Computed properties of HfPdGa2 (P4/mmm)

The starting structure is a calculated one from the Alexandria database (agm001205451).

Method
We optimised the atoms and lattice with plane-wave r2SCAN in our DFT code, keeping the symmetry. For comparison we relaxed it with the hybrid HSE06 (our DFT code).

Computing times, on virtual CPUs of a shared AMD EPYC server
Method | k-points | One run
r2SCAN (our DFT code) | 9×9×9 | 36 s on 1 CPU
SCAN (GPAW) | 9×9×9 | not given
HSE06 (our DFT code) | 7×7×7 | 35 s on 2 CPUs
HISS (our DFT code) | 7×7×7 | 40 s on 2 CPUs
PBEsol+DMFT (w2dynamics) | 14×14×14 | not given
One run is the wall time to compute the 4-atom cell from scratch, at fixed geometry with those k-points, plus any analysis of its bands, orbitals and charges, which differs between methods. DMFT's k-points and times are for primitive cells, which can have fewer atoms, and one run covers its bands and all the iterations of its loop.

The plasma energy is the unscreened one, from the bands' slopes on the Fermi surface, which was sampled on a fine grid of its own, and not on the k-mesh. It is not the plasmon's energy, which is shifted by transitions between bands. Among metals that have been measured, Drude fits to optical data mostly come within 10% of such values for simple and noble metals. They are up to about 40% lower for transition metals and their compounds, and lower still for strongly correlated ones. The mean over directions is a root mean square. Spin-orbit coupling can matter with Hf: in tests on metals with 5d elements, it lowered the plasma energy by 5% typically and 17% at most. The resistivity is only the part that phonons cause in a perfect, ordered crystal, by the Boltzmann equation with harmonic phonons and no thermal expansion. In tests, half of 74 compounds measured 1.1 to 2 times r2SCAN's value, or 1.2 to 2.1 times PBEsol's, in part from their defects. A quarter measured more, carbides often several times as much, and a few about a third less than was computed. Spin-orbit coupling is left out, and can matter with Hf: in tests with Ta, W, Re, Ir and Pt, leaving it out put the resistivity 4 to 36% low. The mean over directions is the inverse of the mean conductivity, and is near a polycrystal's value. HSE06 tends to make a metal's bands too wide and its moments too large, so a GGA is often nearer to measurement.

Structure
{"space_group": "P4/mmm (No. 123)", "abc_angstrom": [4.046, 4.046, 4.01], "angles": [90, 90, 90], "sites": [["Ga", "2e", 0, 0.5, 0.5], ["Pd", "1c", 0.5, 0.5, 0], ["Hf", "1a", 0, 0, 0]]}

Properties
Property | r2SCAN | HSE06
Formation energy (eV/atom) | −0.568 | −0.635
Volume per atom (Å³) | 16.41 | 16.58
Resistivity from phonons at 300 K (mean over directions), in μΩ cm | 20.1 | n/a
Drude plasma energy (mean over directions), in eV | 5.82 | n/a

It has no band gap in r2SCAN. It has none in HSE06 or HISS either. Dynamical mean-field theory (PBEsol+DMFT in w2dynamics; U = 5.1 eV and J = 0.7 eV on Pd d) describes the paramagnet at 600 K. Such results depend on U and J. The paramagnet is a Fermi liquid. It has a mass enhancement of 1.0 and no large unscreened d moment.

Stability
At 0 K, r2SCAN finds no imaginary vibration in a supercell of 108 atoms, though the machine-learned potential SevenNet-0 finds a vibration that is very soft or unstable.